Crystal record: Nb2MnAu9 (P4/mmm)

Nb2MnAu9 was derived from Nb2MnPt9 (P4/mmm) by replacing Pt by Au.

Method
The geometry is from PBEsol (our DFT code, 420 eV cutoff) under symmetry constraints. Single-point runs followed with the hybrid HSE06 (our DFT code) and OFR2 (VASP). Values from the machine-learned potential PET-OMat-S follow a separate relaxation.

Computing times, on virtual CPUs of a shared AMD EPYC server
Method | k-points | One run
PBEsol (our DFT code) | 8×8×3 | 99 s on 1 CPU
OFR2 (VASP) | 8×8×3 | not given
r2SCAN (VASP) | 8×8×3 | not given
HSE06 (our DFT code) | 8×8×3 | 58 s on 16 CPUs
PET-OMat-S | n/a | under 1 s on 1 CPU
PBEsol+DMFT (w2dynamics) | 8×8×4 | not given
One run is the wall time to compute the 12-atom cell from scratch, at fixed geometry with those k-points, plus any analysis of its bands, orbitals and charges, which differs between methods. DMFT's k-points and times are for primitive cells, which can have fewer atoms, and one run covers its bands and all the iterations of its loop.

The formation energy's elemental references include antiferromagnetic fcc Mn. HSE06 tends to make a metal's bands too wide and its moments too large, so a GGA is often nearer to measurement. OFR2 is an orbital-free form of r2SCAN, made for metals, which takes the density's Laplacian in place of the kinetic energy density. The density of states is a broadened average over interpolated bands, and can be 20% or more from the value at the Fermi level itself. The spins were started parallel, and another order may lie lower. A review of the runs doubts the spin moment per atom and density of states from OFR2 (VASP), as the run may have ended in a false, metastable or unconverged electronic or spin state.

Structure
The crystal is tetragonal, P4/mmm (No. 123), with a = 4.119 Å, c = 12.115 Å. Its sites are Mn 1a (0, 0, 0); Nb 2g (0, 0, 0.3297); Au 1c (1/2, 1/2, 0), 2e (0, 1/2, 1/2), 2h (1/2, 1/2, 0.3317), 4i (0, 1/2, 0.1645).

Properties
Property | Method and value
Formation energy (eV/atom) | PBEsol gives 0.134, PET-OMat-S gives 0.085
Spin moment per atom (μB) | PBEsol gives 0.63, HSE06 gives 0.85, OFR2 gives 0.38
Volume per atom (Å³) | PBEsol gives 17.13, PET-OMat-S gives 17.96
Bulk modulus (GPa) | PET-OMat-S gives 135
Density of states within 0.4 eV of E_F (states/eV per atom) | PBEsol gives 1.14, HSE06 gives 0.42, OFR2 gives 1.22
Highest phonon at Γ (cm⁻¹) | PBEsol gives 157, PET-OMat-S gives 143

It has no band gap in PBEsol, and the states at the Fermi level are mainly Nb d and Au d. It has none in HSE06 either. In GPAW, PBEsol converged to another spin state. Dynamical mean-field theory (PBEsol+DMFT in w2dynamics; U = 6 eV and J = 0.76 eV on Mn d; U = 3 eV and J = 0.48 eV on Nb d) describes the paramagnet at 600 K. Such results depend on U and J. The paramagnet is a metal whose carriers scatter strongly off the large moments of Mn, so no mass enhancement is given. It has unscreened d moments of up to 3.8 μB.

Stability
At 0 K, PBEsol finds no imaginary vibration at the zone centre. In PBEsol it is unstable against its elements.